Crystal record: Hf2Cu2SnSiAsP (I212121)

This crystal was derived from Hf2Cu2GeSiAs2 (P-4m2) by replacing Ge by Sn, then replacing 50% of the As by P in an ordered pattern.

Method
Our DFT code relaxed the cell in r2SCAN, with our DFT code's soft PAW datasets, plane waves to 500 eV, Gaussian smearing of 0.1 eV. A copy was also relaxed with PBEsol (VASP) and the machine-learned potential SevenNet-0.

Computing times, on virtual CPUs of a shared AMD EPYC server
Method | k-points | One run
r2SCAN (our DFT code) | 7×7×7 | 5 min on 2 CPUs
r2SCAN (VASP) | 7×7×7 | not given
PBEsol (VASP) | 7×7×7 | not given
OFR2 (VASP) | 7×7×7 | not given
r2SCAN+SOC (our DFT code) | 7×7×7 | 2.5 min on 8 CPUs
HSE06 (our DFT code) | 7×7×7 | 2 min on 16 CPUs
SevenNet-0 | n/a | under 1 s on 1 CPU
One run is the wall time to compute the 16-atom cell from scratch, at fixed geometry with those k-points, plus any analysis of its bands, orbitals and charges, which differs between methods.

The formation energy's elemental references include orthorhombic P.

Structure
The crystal is orthorhombic (I212121). Its primitive cell in extended XYZ format, in Å:
16
Lattice="-3.7148 3.7148 0 -3.7194 -3.7194 0 3.7171 0.0023 9.5505" pbc="T T T"
Si 0.001 -0.001 4.775
Si -3.718 -0.002 4.775
Cu -0.034 -0.034 0
Cu -3.683 0.032 0
Cu -1.825 -1.825 0
Cu -1.892 1.823 0
Sn -1.863 -1.857 4.775
Sn -1.855 1.855 4.775
P 0.001 1.859 7.935
P -1.859 -0.001 1.616
As -0.001 -1.859 7.909
As -5.576 -0.003 1.641
Hf -3.718 -1.861 2.518
Hf -3.716 1.856 2.521
Hf 1.859 0.001 7.029
Hf -1.859 -0.001 7.032

Stability
At 0 K, SevenNet-0 finds no imaginary vibration in a supercell of 64 atoms. Its r2SCAN energy of mixing from Hf2Cu2SnSiAs2 and Hf2Cu2SnSiP2 in the P-4m2 structure is +5 meV/atom.

Properties
Formation energy (eV/atom): r2SCAN gives −0.501, PBEsol gives −0.534, SevenNet-0 gives −0.479
Volume per atom (Å³): r2SCAN gives 16.49, PBEsol gives 16.09, SevenNet-0 gives 16.76
Bulk modulus (GPa): SevenNet-0 gives 132

It has no band gap in r2SCAN. It has none in HSE06 either.